Computed properties of ZrGeSi2O8 (P3m1)

This crystal was modelled from SnGeSi2O8 (P3m1; itself made from SiO2 by substitution) by replacing Sn by Zr.

Method
We optimised the atoms and lattice with plane-wave PBEsol in VASP, keeping the symmetry. We then ran the hybrid PBE0@PBE (GPAW) on the result. For comparison we relaxed it with the machine-learned potential MACE-MPA-0.

Computing times, on virtual CPUs of a shared server
Method | k-points | One run
PBEsol (VASP) | 5×5×3 | not given
PBE0@PBE (GPAW) | 3×3×2 | 2.4 min on 4 CPUs
MACE-MPA-0 | n/a | under 1 s on 1 CPU
One run is the wall time to compute the 12-atom cell from scratch, at fixed geometry with those k-points, plus any analysis of its bands, orbitals and charges, which differs between methods.

A machine-learned potential finds that this structure, once disturbed, distorts and gains at least 26 meV per atom.

Properties
Band gap (eV): PBEsol gives 4.10, PBE0@PBE gives 6.70
Formation energy (eV/atom): PBEsol gives −2.625, MACE-MPA-0 gives −2.682
Volume per atom (Å³): PBEsol gives 21.02, MACE-MPA-0 gives 21.49
Harmonic-mean electron mass (m_e): PBEsol gives 0.676
Harmonic-mean hole mass (m_e): PBEsol gives 1.83

In PBEsol the gap is direct; the valence edge is mainly O p; the conduction edge is mainly O s and Ge s.

Stability
At 0 K, MACE-MPA-0 finds it unstable, with imaginary vibration at the zone centre (down to 127i cm⁻¹).

Structure
The crystal is trigonal (P3m1). Its primitive cell in extended XYZ format, in Å:
12
Lattice="5.5765 0 0 -2.7882 4.8294 0 0 0 9.3646" pbc="T T T"
O 1.492 0.861 0.219
O 2.788 3.162 4.537
O 4.133 0.833 4.537
O 4.085 0.861 0.219
O 0 0 6.792
O 2.788 1.61 2.42
O 1.444 0.833 4.537
O 2.788 3.107 0.219
Si 2.788 1.61 4.035
Si 2.788 1.61 0.812
Ge 0 0 5.061
Zr 0 0 8.755

Zr has 4 O at 1.91 to 1.96 Å; Si has 4 O at 1.61 to 1.63 Å; Ge has 4 O at 1.73 to 1.75 Å.